InScO2 (R-3m)

InScO2 was built from InBiO2 (R-3m) by replacing Bi by Sc.

r2SCAN: meta-GGA DFT (our DFT code), gave the structure
HSE06: hybrid DFT (our DFT code), relaxed for itself
PBEsol: plane-wave DFT (our DFT code), relaxed for itself
RPA@r2SCAN: random-phase approximation (VASP), at the r2SCAN geometry

Computing times, on virtual CPUs of a shared AMD EPYC server
Method | k-points | One run
r2SCAN (our DFT code) | 12×12×12 | 27 s on 1 CPU
r2SCAN (VASP) | 12×12×12 | not given
PBEsol (our DFT code) | 12×12×12 | 26 s on 1 CPU
r2SCAN (our DFT code, second run) | 12×12×12 | 25 s on 1 CPU
HSE06 (our DFT code) | 10×10×10 | 28 s on 4 CPUs
RPA@r2SCAN (VASP) | n/a | not given
One run is the wall time to compute the 4-atom cell from scratch, at fixed geometry with those k-points, plus any analysis of its bands, orbitals and charges, which differs between methods. The RPA's time for a cell covers about twenty starts of its program, on the primitive cell and several k-meshes, which count as one run.

The RPA's numerical error is about 5 meV per atom in a crystal with a clear gap and 15 in one without, or at times three times that, so it doesn't resolve smaller differences. HSE06 tends to make a metal's bands too wide and its moments too large, so a GGA is often nearer to measurement. The density of states is a broadened average over interpolated bands, and can be 20% or more from the value at the Fermi level itself.

The crystal is trigonal (R-3m). Its primitive cell in POSCAR format:
InScO2
1.0
1.6864 2.921 0
-1.6864 2.921 0
0 -1.9473 6.1923
O In Sc
2 1 1
Direct
0.1104 0.1104 0.3313
0.8896 0.8896 0.6687
0.5 0.5 0.5
0 0 0

Formation energy (eV/atom): r2SCAN gives −1.866, HSE06 gives −1.702, PBEsol gives −1.710, RPA@r2SCAN gives −1.862
Volume per atom (Å³): r2SCAN gives 15.25, HSE06 gives 15.25, PBEsol gives 15.17
Bulk modulus (GPa): HSE06 gives 125, PBEsol gives 122
Density of states at E_F (states/eV per atom): r2SCAN gives 0.24, HSE06 gives 0.17, PBEsol gives 0.25
Shear modulus (GPa): PBEsol gives 45
Debye temperature from elasticity (K): PBEsol gives 394

It has no band gap in r2SCAN, and the states at the Fermi level are mainly Sc d. It has none in HSE06 either.

At 0 K, r2SCAN finds no imaginary vibration at the zone centre, though the machine-learned potential MACE-MPA-0 finds it unstable, with imaginary vibration in a supercell of 16 atoms (down to 144i cm⁻¹).